Zr4NiGa (I422)

Zr4NiGa was modelled from Zr4NiGe (I422) by replacing Ge by Ga.

The DFT code relaxed the cell in r2SCAN, with the DFT code's soft PAW datasets, plane waves to 500 eV, Gaussian smearing of 0.1 eV. A copy was also relaxed with PBEsol.

Computing times, on virtual CPUs of a shared AMD EPYC server
Method | k-points | One run
r2SCAN | 9×9×9 | 77 s on 1 CPU
PBEsol | 9×9×9 | 52 s on 1 CPU
r2SCAN+rVV10 | 9×9×9 | 51 s on 1 CPU
HSE06 | 7×7×7 | 50 s on 6 CPUs
HSEsol | 7×7×7 | 44 s on 6 CPUs
PBEsol+DMFT (w2dynamics) | 8×8×8 | not given
One run is the wall time to compute the 6-atom cell from scratch, at fixed geometry with those k-points, plus any analysis of its bands, orbitals and charges, which differs between methods. DMFT's k-points and times are for primitive cells, which can have fewer atoms, and one run covers its bands and all the iterations of its loop.

The properties listed below are for a state with no moment on Ni. The plasma energy is the unscreened one, from the bands' slopes on the Fermi surface, which was sampled on a fine grid of its own, and not on the k-mesh. It is not the plasmon's energy, which is shifted by transitions between bands. Among metals that have been measured, Drude fits to optical data mostly come within 10% of such values for simple and noble metals. They are up to about 40% lower for transition metals and their compounds, and lower still for strongly correlated ones. The mean over directions is a root mean square. The product ρλ of resistivity and mean free path follows from the Fermi surface alone, which was sampled on a fine grid of its own, and not on the k-mesh. It assumes one mean free path λ for all electrons, and gives neither ρ nor λ by itself. The smaller it is, the less resistivity a thin film's or wire's surfaces add. As a guide to real films it is rough: among metals that have been measured, fits to resistivity against thickness match it for some, and are larger for most, at times tenfold. The mean over directions is a harmonic one, and can be far from the value in any one direction: here the values in the basal plane and along c differ by a factor of up to 1.6.

The crystal is tetragonal (I422). Its primitive cell in POSCAR format:
Zr4NiGa
1.0
-3.3606 3.3606 2.563
3.3606 -3.3606 2.563
3.3606 3.3606 -2.563
Ni Ga Zr
1 1 4
Direct
0 0 0
0.5 0.5 0
0.9078 0.4078 0.8156
0.4078 0.5922 0.5
0.5922 0.0922 0.1844
0.0922 0.9078 0.5

Property | Method and value
Formation energy (eV/atom) | r2SCAN gives −0.387, PBEsol gives −0.395
Volume per atom (Å³) | r2SCAN gives 19.30, PBEsol gives 18.66
Drude plasma energy (mean over directions), in eV | r2SCAN gives 2.65, PBEsol gives 2.75
Resistivity times mean free path, ρλ (mean over directions), in 10⁻¹⁶ Ω m² | r2SCAN gives 17.7, PBEsol gives 16.6

It has no band gap in r2SCAN, and the states at the Fermi level are mainly Zr d. It has none in HSE06 or HSEsol either. Dynamical mean-field theory (PBEsol+DMFT in w2dynamics; U = 8.5 eV and J = 0.93 eV on Ni d) describes the paramagnet at 600 K. Such results depend on U and J. The paramagnet is a Fermi liquid. It has a mass enhancement of 1.0 and no large unscreened d moment.

At 0 K, PBEsol finds it unstable, with imaginary vibration at the zone centre (down to 34i cm⁻¹).